Relaxed structures: MgCd4S3Te2

In MgCd4S3Te2, every Cd atom was replaced by Zn or Hg. Each began in the structure of MgCd4S3Te2, and the atoms and the lattice relaxed within its symmetry.

MgCd4S3Te2 (I-4m2), relaxed in r2SCAN (our DFT code):
{"group": "I-4m2", "cell": {"a": 4.364, "c": 30.15}, "sites": [["Cd", "4e", 0, 0, 0.1147], ["Cd", "4e", 0, 0, 0.2948], ["Mg", "2b", 0, 0, 0.5], ["S", "2c", 0, 0.5, 0.25], ["S", "4f", 0, 0.5, 0.6602], ["Te", "4f", 0, 0.5, 0.0562]]}

MgCd4S3Te2 (I-4m2), relaxed in PBEsol (our DFT code):
{"group": "I-4m2", "cell": {"a": 4.316, "c": 30.055}, "sites": [["Cd", "4e", 0, 0, 0.1149], ["Cd", "4e", 0, 0, 0.2948], ["Mg", "2b", 0, 0, 0.5], ["S", "2c", 0, 0.5, 0.25], ["S", "4f", 0, 0.5, 0.6603], ["Te", "4f", 0, 0.5, 0.0568]]}

MgCd4S3Te2 (I-4m2), relaxed in vdW-DF3-opt1 (Quantum ESPRESSO):
{"group": "I-4m2", "cell": {"a": 4.344, "c": 30.071}, "sites": [["Cd", "4e", 0, 0, 0.1148], ["Cd", "4e", 0, 0, 0.2948], ["Mg", "2b", 0, 0, 0.5], ["S", "2c", 0, 0.5, 0.25], ["S", "4f", 0, 0.5, 0.6602], ["Te", "4f", 0, 0.5, 0.0563]]}

MgZn4S3Te2 (I-4m2), relaxed in PBEsol (our DFT code):
{"group": "I-4m2", "cell": {"a": 4.032, "c": 28.599}, "sites": [["Mg", "2b", 0, 0, 0.5], ["S", "2c", 0, 0.5, 0.25], ["S", "4f", 0, 0.5, 0.664], ["Te", "4f", 0, 0.5, 0.0641], ["Zn", "4e", 0, 0, 0.1206], ["Zn", "4e", 0, 0, 0.2929]]}

MgZn4S3Te2 (I-4m2), relaxed in vdW-DF3-opt1 (Quantum ESPRESSO):
{"group": "I-4m2", "cell": {"a": 4.046, "c": 28.567}, "sites": [["Mg", "2b", 0, 0, 0.5], ["S", "2c", 0, 0.5, 0.25], ["S", "4f", 0, 0.5, 0.6641], ["Te", "4f", 0, 0.5, 0.0637], ["Zn", "4e", 0, 0, 0.1206], ["Zn", "4e", 0, 0, 0.2929]]}

MgHg4S3Te2 (I-4m2), relaxed in PBEsol (our DFT code) (doubtful: two programs disagree under PBEsol):
{"group": "I-4m2", "cell": {"a": 4.351, "c": 30.143}, "sites": [["Hg", "4e", 0, 0, 0.114], ["Hg", "4e", 0, 0, 0.2951], ["Mg", "2b", 0, 0, 0.5], ["S", "2c", 0, 0.5, 0.25], ["S", "4f", 0, 0.5, 0.6597], ["Te", "4f", 0, 0.5, 0.0561]]}

MgHg4S3Te2 (I-4m2), relaxed in vdW-DF3-opt1 (Quantum ESPRESSO):
{"group": "I-4m2", "cell": {"a": 4.39, "c": 30.118}, "sites": [["Hg", "4e", 0, 0, 0.1139], ["Hg", "4e", 0, 0, 0.295], ["Mg", "2b", 0, 0, 0.5], ["S", "2c", 0, 0.5, 0.25], ["S", "4f", 0, 0.5, 0.6597], ["Te", "4f", 0, 0.5, 0.0554]]}

MgZn4S3Te2 (I-4m2), held on the lattice of MgCd4S3Te2, relaxed in r2SCAN (our DFT code):
{"group": "I-4m2", "cell": {"a": 4.364, "c": 30.156}, "sites": [["Mg", "2b", 0, 0, 0.5], ["S", "2c", 0, 0.5, 0.25], ["S", "4f", 0, 0.5, 0.6639], ["Te", "4f", 0, 0.5, 0.0638], ["Zn", "4e", 0, 0, 0.1195], ["Zn", "4e", 0, 0, 0.2929]]}

MgZn4S3Te2 (I-4m2), held on the lattice of MgCd4S3Te2, relaxed in PBEsol (our DFT code):
{"group": "I-4m2", "cell": {"a": 4.316, "c": 30.056}, "sites": [["Mg", "2b", 0, 0, 0.5], ["S", "2c", 0, 0.5, 0.25], ["S", "4f", 0, 0.5, 0.664], ["Te", "4f", 0, 0.5, 0.0644], ["Zn", "4e", 0, 0, 0.1199], ["Zn", "4e", 0, 0, 0.2929]]}

MgZn4S3Te2 (I-4m2), held on the lattice of MgCd4S3Te2, relaxed in vdW-DF3-opt1 (Quantum ESPRESSO):
{"group": "I-4m2", "cell": {"a": 4.344, "c": 30.072}, "sites": [["Mg", "2b", 0, 0, 0.5], ["S", "2c", 0, 0.5, 0.25], ["S", "4f", 0, 0.5, 0.664], ["Te", "4f", 0, 0.5, 0.064], ["Zn", "4e", 0, 0, 0.1198], ["Zn", "4e", 0, 0, 0.2928]]}
